MgAl4GeN6 (Cm)

This crystal was modelled from MgAl4ZrN6 (Cm; itself made from YAl2N3 by substitution) by replacing Zr by Ge.

The geometry is from PBEsol (VASP, 520 eV cutoff) under symmetry constraints. Single-point runs followed with the hybrid PBE0@PBE (GPAW). Values from the machine-learned potential PET-OMAD-S follow a separate relaxation.

Computing times, on virtual CPUs of a shared server
Method | k-points | One run
PBEsol (VASP) | 5×5×5 | not given
TPSS (VASP) | 5×5×5 | not given
PBE0@PBE (GPAW) | 3×3×3 | 2.7 min on 2 CPUs
PET-OMAD-S | n/a | under 1 s on 1 CPU
One run is the wall time to compute the 12-atom cell from scratch, at fixed geometry with those k-points, plus any analysis of its bands, orbitals and charges, which differs between methods.

Property | Method and value
Band gap (eV) | PBEsol gives 3.17, PBE0@PBE gives 5.29
Formation energy (eV/atom) | PBEsol gives −1.221, PET-OMAD-S gives −1.200
Volume per atom (Å³) | PBEsol gives 10.90, PET-OMAD-S gives 10.91
Bulk modulus (GPa) | PET-OMAD-S gives 178
Harmonic-mean electron mass (m_e) | PBEsol gives 0.290

In PBEsol the gap is direct; the valence edge is mainly N p.

At 0 K, PET-OMAD-S finds no imaginary vibration at the zone centre.

The crystal is monoclinic (Cm). Its primitive cell in extended XYZ format, in Å:
12
Lattice="2.7331 -4.736 -0.0013 2.7331 4.736 -0.0013 -0.0023 0 5.0514" pbc="T T T"
N 1.896 3.035 0.674
N 1.896 -3.035 0.674
N 0.92 1.552 3.196
N 0.92 -1.552 3.196
N 1.684 0 0.684
N 3.615 0 3.032
Mg 3.664 0 0.095
Al 1.823 3.144 2.529
Al 1.823 -3.144 2.529
Al 3.639 -3.141 0.082
Al 3.639 3.141 0.082
Ge 1.805 0 2.53

Mg has 4 N at 2.04 to 2.11 Å; Al has 4 N at 1.84 to 1.95 Å; Ge has 4 N at 1.85 to 1.91 Å.